Computed properties of TiNb3Al12 (Im-3m)

TiNb3Al12 was built from TiAl3 (Pm-3m) by replacing 75% of the Ti by Nb in an ordered pattern.

Method
We optimised the atoms and lattice with plane-wave r2SCAN in VASP, keeping the symmetry. We then ran the hybrid HSE06 (VASP) on the result. For comparison we relaxed it with PBEsol (GPAW) and the machine-learned potential MACE-MPA-0.

Computing times, on virtual CPUs of a shared Intel Xeon server
Method | k-points | One run
r2SCAN (VASP) | 6×6×6 | not given
r2SCAN (GPAW) | 6×6×6 | 3.8 min on 8 CPUs
PBEsol (GPAW) | 6×6×6 | 3.7 min on 2 CPUs
SCAN (VASP) | 6×6×6 | not given
OFR2 (VASP) | 6×6×6 | not given
HSE06 (VASP) | 6×6×6 | not given
N12-SX (VASP) | 6×6×6 | not given
MACE-MPA-0 | n/a | 1.1 s on 1 CPU
One run is the wall time to compute the 16-atom cell from scratch, at fixed geometry with those k-points, plus any analysis of its bands, orbitals and charges, which differs between methods. HSE06 (VASP) takes its exact exchange from every second k-point along each axis. N12-SX (VASP) takes its exact exchange from every second k-point along each axis.

HSE06 tends to make a metal's bands too wide and its moments too large, so a GGA is often nearer to measurement. The density of states is a broadened average over interpolated bands, and can be 20% or more from the value at the Fermi level itself.

Properties
Property | r2SCAN | HSE06 | PBEsol | MACE-MPA-0
Formation energy (eV/atom) | −0.345 | n/a | −0.291 | −0.303
Volume per atom (Å³) | 15.60 | n/a | 15.59 | 15.79
Bulk modulus (GPa) | n/a | n/a | n/a | 119
Density of states within 0.4 eV of E_F (states/eV per atom) | 0.50 | 0.42 | 0.57 | n/a

It has no band gap in r2SCAN, and the states at the Fermi level are mainly Nb d and Ti d. It has none in HSE06 or N12-SX either.

Stability
At 0 K, MACE-MPA-0 finds no imaginary vibration at the zone centre.

Structure
The crystal is cubic (Im-3m). Its primitive cell in fractional coordinates:
a, b, c = 6.87, 6.87, 6.87 Å; α, β, γ = 70.53°, 70.53°, 109.47°
Al 0.2515 0.003 0.2485
Al 0.2515 0.5 0.7515
Al 0.7485 0.997 0.7515
Al 0.7485 0.5 0.2485
Al 0.2515 0.7485 0
Al 0.2515 0.2515 0.497
Al 0.7485 0.7485 0.503
Al 0.7485 0.2515 0
Al 0.5 0.2515 0.7515
Al 0.5 0.7485 0.2485
Al 0.003 0.2515 0.2485
Al 0.997 0.7485 0.7515
Nb 0 0 0
Nb 0 0.5 0.5
Nb 0.5 0 0.5
Ti 0.5 0.5 0